Relaxed structures: Ba5NbN4F2

In Ba5NbN4F2, one N atom in 16 (4-fold site) was replaced by C, O or P. All runs used one cell of 48 atoms, in which the atoms and the lattice relaxed.

Ba5NbN4F2 (Amm2), relaxed in r2SCAN:
{"group": "Amm2", "cell": {"a": 7.936, "b": 10.387, "c": 6.358}, "sites": [["Ba", "2a", 0, 0, 0.9831], ["Ba", "8f", 0.2756, 0.1782, 0.5122], ["F", "4d", 0, 0.2392, 0.2403], ["N", "4c", 0.2999, 0, 0.8208], ["N", "4e", 0.5, 0.1556, 0.1812], ["Nb", "2b", 0.5, 0, 0.0023]]}

Ba5NbN4F2 (Amm2), relaxed in PBEsol:
{"group": "Amm2", "cell": {"a": 7.838, "b": 10.272, "c": 6.289}, "sites": [["Ba", "2a", 0, 0, 0.9922], ["Ba", "8f", 0.2755, 0.1781, 0.5134], ["F", "4d", 0, 0.2315, 0.2335], ["N", "4c", 0.2977, 0, 0.8198], ["N", "4e", 0.5, 0.1573, 0.1817], ["Nb", "2b", 0.5, 0, 0.0028]]}

Ba5NbN4F2 (Amm2), relaxed in HSE06:
{"group": "Amm2", "cell": {"a": 7.931, "b": 10.415, "c": 6.344}, "sites": [["Ba", "2a", 0, 0, 0.9765], ["Ba", "8f", 0.2772, 0.1784, 0.5135], ["F", "4d", 0, 0.2421, 0.2424], ["N", "4c", 0.3014, 0, 0.8202], ["N", "4e", 0.5, 0.1547, 0.1806], ["Nb", "2b", 0.5, 0, 0.0021]]}

C substituting for N (4-fold site) in Ba5NbN4F2 (Amm2), 1 in 16, relaxed in r2SCAN:
48
Lattice="-7.9599 0 6.4182 -7.8894 0 -6.3316 0 -10.3735 0" pbc="T T T"
F -7.934 -7.534 -4.59
F -7.934 -2.84 -4.59
Ba -10.108 -8.514 -3.226
Ba -5.74 -8.499 -3.229
Ba -10.108 -1.859 -3.226
Ba -5.74 -1.874 -3.229
Ba -7.908 -5.187 -3.11
N -10.267 -5.187 -2.01
N -5.535 -5.187 -2.019
F -7.938 -8.052 -1.439
F -7.938 -2.322 -1.439
N -3.948 -8.758 -1.102
N -11.821 -8.737 -1.117
N -11.821 -1.636 -1.117
N -3.948 -1.616 -1.102
Ba -2.183 -7.037 -0.077
Ba -2.183 -3.336 -0.077
Ba -13.642 -7.079 0.019
Ba -10.105 -7.03 -0.038
Ba -5.739 -7.049 -0.049
Ba -13.642 -3.295 0.019
Ba -10.105 -3.344 -0.038
Ba -5.739 -3.325 -0.049
Nb -11.852 0 0.022
Nb -3.946 0 0.036
Ba -7.923 0 0.137
C -13.528 0 1.185
N -10.243 0 1.187
N -5.527 0 1.203
N -2.342 0 1.173
F -7.944 -7.6 1.741
F -7.944 -2.774 1.741
N -3.985 -6.803 2.047
N -3.985 -3.57 2.047
N -11.886 -6.796 2.107
N -11.886 -3.578 2.107
Ba -10.172 -8.553 3.132
Ba -10.172 -1.82 3.132
Ba -5.75 -8.512 3.162
Nb -3.984 -5.187 3.189
Ba -5.75 -1.861 3.162
Nb -11.898 -5.187 3.251
Ba -7.95 -5.187 3.305
N -5.568 -5.187 4.342
N -10.31 -5.187 4.405
F -7.968 -7.951 4.896
F -7.968 -2.423 4.896
Ba -8.013 0 6.324

C substituting for N (4-fold site) in Ba5NbN4F2 (Amm2), 1 in 16, relaxed in PBEsol:
48
Lattice="-7.8734 0 6.3417 -7.8121 0 -6.2666 0 -10.2536 0" pbc="T T T"
F -7.851 -7.42 -4.554
F -7.851 -2.834 -4.554
Ba -9.997 -8.414 -3.2
Ba -5.687 -8.402 -3.198
Ba -5.687 -1.851 -3.198
Ba -9.997 -1.84 -3.2
Ba -7.821 -5.127 -3.077
N -10.152 -5.127 -1.983
N -5.483 -5.127 -1.977
F -7.859 -7.945 -1.421
F -7.859 -2.309 -1.421
N -11.695 -8.619 -1.115
N -3.917 -8.639 -1.098
N -11.695 -1.634 -1.115
N -3.917 -1.615 -1.098
Ba -5.683 -6.966 -0.051
Ba -2.168 -6.959 -0.084
Ba -5.683 -3.287 -0.051
Ba -2.168 -3.294 -0.084
Ba -13.5 -6.999 0.007
Ba -10.004 -6.943 -0.044
Ba -13.5 -3.255 0.007
Ba -10.004 -3.31 -0.044
Nb -11.717 0 0.011
Nb -3.917 0 0.031
Ba -7.839 0 0.076
C -13.386 0 1.167
N -10.113 0 1.174
N -5.499 0 1.191
N -2.321 0 1.165
F -7.86 -7.47 1.732
F -7.86 -2.783 1.732
N -3.947 -6.741 2.023
N -3.947 -3.512 2.023
N -11.763 -6.733 2.074
N -11.763 -3.521 2.074
Ba -10.066 -8.454 3.089
Ba -5.685 -8.417 3.12
Ba -10.066 -1.799 3.089
Ba -5.685 -1.837 3.12
Nb -11.77 -5.127 3.211
Ba -7.859 -5.127 3.233
Nb -3.942 -5.127 3.154
N -5.521 -5.127 4.309
N -10.18 -5.127 4.354
F -7.881 -7.887 4.845
F -7.881 -2.366 4.845
Ba -7.926 0 6.255

C substituting for N (4-fold site) in Ba5NbN4F2 (Amm2), 1 in 16, relaxed in HSE06:
48
Lattice="-7.9602 0 6.4099 -7.8867 0 -6.3198 0 -10.3953 0" pbc="T T T"
F -7.944 -7.553 -4.525
F -7.944 -2.842 -4.525
Ba -10.148 -8.525 -3.241
Ba -5.707 -8.504 -3.237
Ba -10.148 -1.871 -3.241
Ba -5.707 -1.891 -3.237
Ba -7.9 -5.198 -3.08
N -10.29 -5.198 -2.023
N -5.501 -5.198 -2.029
F -7.935 -8.222 -1.442
F -7.935 -2.173 -1.442
N -11.825 -8.767 -1.11
N -3.947 -8.787 -1.097
N -11.825 -1.628 -1.11
N -3.947 -1.609 -1.097
Ba -10.104 -7.051 -0.055
Ba -5.73 -7.065 -0.058
Ba -2.193 -7.047 -0.093
Ba -10.104 -3.344 -0.055
Ba -5.73 -3.33 -0.058
Ba -2.193 -3.349 -0.093
Ba -13.623 -7.092 0.013
Ba -13.623 -3.303 0.013
Nb -11.858 0 0.029
Nb -3.938 0 0.039
Ba -7.915 0 0.198
C -13.522 0 1.203
N -10.256 0 1.185
N -5.499 0 1.216
N -2.336 0 1.168
F -7.947 -7.643 1.756
F -7.947 -2.752 1.756
N -4.002 -6.811 2.038
N -4.002 -3.584 2.038
N -11.873 -6.803 2.098
N -11.873 -3.592 2.098
Ba -10.181 -8.574 3.119
Ba -10.181 -1.821 3.119
Ba -5.748 -8.53 3.158
Nb -11.881 -5.198 3.237
Nb -3.998 -5.198 3.174
Ba -5.748 -1.865 3.158
Ba -7.945 -5.198 3.288
N -5.571 -5.198 4.331
N -10.3 -5.198 4.389
F -7.969 -7.974 4.927
F -7.969 -2.421 4.927
Ba -8.009 0 6.318

O substituting for N (4-fold site) in Ba5NbN4F2 (Amm2), 1 in 16, relaxed in r2SCAN:
48
Lattice="-7.9346 0 6.3283 -7.9728 0 -6.3748 0 -10.532 0" pbc="T T T"
Ba -7.978 0 -6.031
F -7.942 -8.074 -4.96
F -7.942 -2.458 -4.96
Ba -10.16 -8.639 -3.282
Ba -10.16 -1.893 -3.282
Ba -5.748 -8.604 -3.236
Nb -11.957 -5.266 -3.194
Ba -5.748 -1.928 -3.236
Ba -7.967 -5.266 -2.818
N -10.429 -5.266 -1.977
N -5.511 -5.266 -1.989
F -7.94 -7.815 -1.725
F -7.94 -2.716 -1.725
N -4.001 -8.904 -1.155
N -4.001 -1.628 -1.155
N -11.957 -8.933 -1.149
N -11.957 -1.599 -1.149
Ba -10.156 -7.16 -0.075
Ba -13.741 -7.082 -0.137
Ba -5.738 -7.138 -0.051
Ba -2.181 -7.126 -0.078
Ba -13.741 -3.45 -0.137
Ba -10.156 -3.372 -0.075
Ba -5.738 -3.394 -0.051
Ba -2.181 -3.406 -0.078
Nb -11.922 0 -0.043
Nb -3.99 0 -0.018
Ba -7.942 0 0.19
N -10.39 0 1.128
O -13.476 0 1.195
N -5.559 0 1.155
N -2.424 0 1.162
F -7.947 -7.981 1.466
F -7.947 -2.551 1.466
N -11.918 -6.899 2.012
N -3.969 -6.893 2.045
N -11.918 -3.633 2.012
N -3.969 -3.639 2.045
Ba -5.769 -8.668 3.093
Ba -10.108 -8.642 3.111
Nb -11.901 -5.266 3.146
Ba -10.108 -1.89 3.111
Ba -5.769 -1.864 3.093
Ba -7.948 -5.266 3.277
N -10.32 -5.266 4.305
N -5.58 -5.266 4.323
F -7.935 -7.698 4.583
F -7.935 -2.833 4.583

O substituting for N (4-fold site) in Ba5NbN4F2 (Amm2), 1 in 16, relaxed in PBEsol:
48
Lattice="-7.8706 0 6.2666 -7.9028 0 -6.3055 0 -10.3749 0" pbc="T T T"
Ba -7.906 0 -5.974
F -7.873 -7.938 -4.91
F -7.873 -2.437 -4.91
Ba -10.073 -8.509 -3.238
Ba -5.698 -8.472 -3.196
Nb -11.848 -5.187 -3.154
Ba -10.073 -1.866 -3.238
Ba -5.698 -1.903 -3.196
Ba -7.9 -5.187 -2.82
N -5.486 -5.187 -1.959
N -10.316 -5.187 -1.945
F -7.871 -7.692 -1.721
F -7.871 -2.683 -1.721
N -11.849 -8.778 -1.134
N -3.967 -8.75 -1.138
N -11.849 -1.597 -1.134
N -3.967 -1.625 -1.138
Ba -10.067 -7.058 -0.071
Ba -13.615 -6.99 -0.13
Ba -2.169 -7.033 -0.075
Ba -13.615 -3.385 -0.13
Ba -10.067 -3.317 -0.071
Ba -2.169 -3.342 -0.075
Ba -5.691 -7.035 -0.047
Ba -5.691 -3.34 -0.047
Nb -11.824 0 -0.035
Nb -3.957 0 -0.012
Ba -7.886 0 0.196
N -10.299 0 1.147
O -13.376 0 1.2
N -5.523 0 1.157
N -2.391 0 1.162
F -7.883 -7.877 1.432
F -7.883 -2.498 1.432
N -11.822 -6.816 1.998
N -3.931 -6.81 2.025
N -11.822 -3.559 1.998
N -3.931 -3.565 2.025
Ba -10.03 -8.505 3.08
Ba -5.718 -8.53 3.062
Nb -11.808 -5.187 3.122
Ba -10.03 -1.87 3.08
Ba -5.718 -1.844 3.062
Ba -7.884 -5.187 3.268
N -10.234 -5.187 4.282
N -5.534 -5.187 4.295
F -7.871 -7.591 4.528
F -7.871 -2.784 4.528

O substituting for N (4-fold site) in Ba5NbN4F2 (Amm2), 1 in 16, relaxed in HSE06:
48
Lattice="-7.9247 0 6.3176 -7.9571 0 -6.3568 0 -10.5871 0" pbc="T T T"
Ba -7.968 0 -5.975
F -7.921 -8.131 -4.976
F -7.921 -2.456 -4.976
Ba -10.156 -8.683 -3.272
Ba -10.156 -1.904 -3.272
Ba -5.724 -8.645 -3.229
Nb -11.937 -5.294 -3.175
Ba -5.724 -1.942 -3.229
Ba -7.955 -5.294 -2.772
N -10.425 -5.294 -1.957
N -5.491 -5.294 -1.974
F -7.926 -7.834 -1.746
F -7.926 -2.753 -1.746
N -11.935 -8.99 -1.133
N -3.99 -8.96 -1.142
N -11.935 -1.597 -1.133
N -3.99 -1.627 -1.142
Ba -10.156 -7.194 -0.071
Ba -5.713 -7.176 -0.053
Ba -2.188 -7.161 -0.08
Ba -13.708 -7.116 -0.138
Ba -13.708 -3.472 -0.138
Ba -10.156 -3.393 -0.071
Ba -5.713 -3.411 -0.053
Ba -2.188 -3.426 -0.08
Nb -11.902 0 -0.034
Nb -3.983 0 -0.01
Ba -7.932 0 0.221
N -10.387 0 1.139
O -13.443 0 1.202
N -5.542 0 1.159
N -2.437 0 1.177
F -7.936 -8.063 1.433
F -7.936 -2.524 1.433
N -11.896 -6.925 2.022
N -11.896 -3.662 2.022
N -3.965 -6.919 2.051
N -3.965 -3.668 2.051
Ba -10.103 -8.691 3.106
Ba -5.75 -8.718 3.081
Ba -10.103 -1.896 3.106
Ba -5.75 -1.869 3.081
Nb -11.884 -5.294 3.153
Ba -7.94 -5.294 3.308
N -10.319 -5.294 4.314
N -5.563 -5.294 4.324
F -7.925 -7.71 4.545
F -7.925 -2.877 4.545

P substituting for N (4-fold site) in Ba5NbN4F2 (Amm2), 1 in 16, relaxed in r2SCAN:
48
Lattice="-8.0461 0 6.4822 -7.9603 0 -6.3773 0 -10.5075 0" pbc="T T T"
F -8.01 -7.458 -4.656
F -8.01 -3.049 -4.656
Ba -10.066 -8.647 -3.309
Ba -10.066 -1.861 -3.309
Nb -11.929 -5.254 -3.115
Ba -7.973 -5.254 -3.075
Nb -4.054 -5.254 -3.149
Ba -5.894 -8.484 -3.012
Ba -5.894 -2.023 -3.012
N -10.32 -5.254 -1.989
N -13.468 -5.254 -1.91
N -5.575 -5.254 -1.898
F -8.016 -7.617 -1.598
F -8.016 -2.891 -1.598
N -11.791 -8.881 -1.196
N -11.791 -1.627 -1.196
N -3.93 -8.873 -1.091
N -3.93 -1.635 -1.091
Ba -10.173 -7.092 -0.08
Ba -2.248 -7.083 -0.075
Ba -10.173 -3.416 -0.08
Ba -2.248 -3.424 -0.075
Nb -11.81 0 -0.135
Nb -3.938 0 0.047
Ba -13.804 -7.193 0.103
Ba -5.805 -7.113 0.087
Ba -5.805 -3.395 0.087
Ba -13.804 -3.315 0.103
Ba -7.939 0 0.59
P -13.952 0 1.109
N -2.275 0 1.094
N -10.44 0 1.199
N -5.41 0 1.328
F -8.006 -7.97 1.581
F -8.006 -2.538 1.581
N -3.987 -6.874 2.108
N -3.987 -3.633 2.108
N -12.161 -6.875 2.192
N -12.161 -3.633 2.192
Ba -10.374 -8.557 3.106
Ba -10.374 -1.951 3.106
Ba -5.704 -8.596 3.247
Ba -5.704 -1.912 3.247
Ba -7.988 -5.254 3.653
N -10.477 -5.254 4.414
F -8.121 -7.986 4.829
F -8.121 -2.521 4.829
Ba -8.469 0 5.882

P substituting for N (4-fold site) in Ba5NbN4F2 (Amm2), 1 in 16, relaxed in PBEsol:
48
Lattice="-7.9398 0 6.411 -7.8513 0 -6.3025 0 -10.3354 0" pbc="T T T"
F -7.901 -7.356 -4.519
F -7.901 -2.979 -4.519
Ba -9.99 -8.48 -3.276
Ba -9.99 -1.855 -3.276
Nb -11.818 -5.168 -3.091
Nb -3.932 -5.168 -3.148
Ba -5.766 -8.299 -3.009
Ba -7.871 -5.168 -3.029
Ba -5.766 -2.036 -3.009
N -10.206 -5.168 -1.973
N -5.48 -5.168 -1.93
F -7.907 -7.91 -1.37
F -7.907 -2.425 -1.37
N -11.658 -8.704 -1.192
N -11.658 -1.631 -1.192
N -3.904 -8.698 -1.083
N -3.904 -1.638 -1.083
Nb -11.625 0 -0.152
Ba -10.05 -6.966 -0.052
Ba -2.201 -6.967 -0.099
Ba -10.05 -3.369 -0.052
Ba -2.201 -3.368 -0.099
Nb -3.929 0 0.029
Ba -13.619 -7.069 0.069
Ba -5.723 -6.991 0.068
Ba -13.619 -3.266 0.069
Ba -5.723 -3.345 0.068
Ba -7.827 0 0.206
N -10.179 0 1.11
N -2.305 0 1.121
P -13.681 0 1.174
N -5.457 0 1.245
F -7.909 -7.576 1.76
F -7.909 -2.759 1.76
N -11.906 -6.779 2.132
N -3.979 -6.784 2.074
N -11.906 -3.557 2.132
N -3.979 -3.551 2.074
Ba -10.177 -8.476 3.064
Ba -10.177 -1.859 3.064
Ba -5.696 -8.489 3.182
Ba -5.696 -1.846 3.182
Ba -7.887 -5.168 3.353
N -10.26 -5.168 4.369
N -5.521 -5.168 4.402
F -8.001 -7.899 4.859
F -8.001 -2.436 4.859
Ba -8.318 0 5.937

P substituting for N (4-fold site) in Ba5NbN4F2 (Amm2), 1 in 16, relaxed in HSE06:
48
Lattice="-8.0552 0 6.4895 -7.9494 0 -6.3597 0 -10.5322 0" pbc="T T T"
F -8.021 -7.451 -4.654
F -8.021 -3.081 -4.654
Ba -10.068 -8.669 -3.307
Ba -10.068 -1.863 -3.307
Nb -11.921 -5.266 -3.093
Ba -7.968 -5.266 -3.054
Nb -4.058 -5.266 -3.128
Ba -5.89 -8.504 -2.982
Ba -5.89 -2.028 -2.982
N -10.317 -5.266 -1.974
N -13.447 -5.266 -1.886
N -5.563 -5.266 -1.874
F -8.012 -7.599 -1.608
F -8.012 -2.933 -1.608
N -11.788 -8.908 -1.176
N -11.788 -1.624 -1.176
N -3.938 -8.902 -1.079
N -3.938 -1.63 -1.079
Ba -10.155 -7.109 -0.091
Ba -2.276 -7.109 -0.086
Ba -10.155 -3.423 -0.091
Ba -2.276 -3.423 -0.086
Nb -11.788 0 -0.126
Ba -13.768 -7.228 0.134
Ba -5.803 -7.119 0.103
Ba -5.803 -3.413 0.103
Ba -13.768 -3.304 0.134
Nb -3.939 0 0.054
Ba -7.928 0 0.63
N -2.28 0 1.09
P -13.913 0 1.156
N -10.434 0 1.203
N -5.387 0 1.346
F -8.002 -8.025 1.556
F -8.002 -2.507 1.556
N -3.987 -6.882 2.116
N -3.987 -3.65 2.116
N -12.186 -6.885 2.228
N -12.186 -3.647 2.228
Ba -10.409 -8.575 3.1
Ba -10.409 -1.957 3.1
Ba -5.683 -8.608 3.243
Ba -5.683 -1.924 3.243
Ba -7.995 -5.266 3.718
N -10.496 -5.266 4.435
F -8.148 -8.029 4.851
F -8.148 -2.503 4.851
Ba -8.459 0 5.925
